Relaxed structures: SnO2

In SnO2, every Sn atom was replaced by Si or Ge. Each began in the structure of SnO2, and the atoms and the lattice relaxed within its symmetry.

SiO2 (Pbcn), relaxed in PBE (VASP):
{"group": "Pbcn", "cell": {"a": 4.114, "b": 5.082, "c": 4.528}, "sites": [["O", "8d", 0.2309, 0.1176, 0.42], ["Si", "4c", 0, 0.1522, 0.75]]}
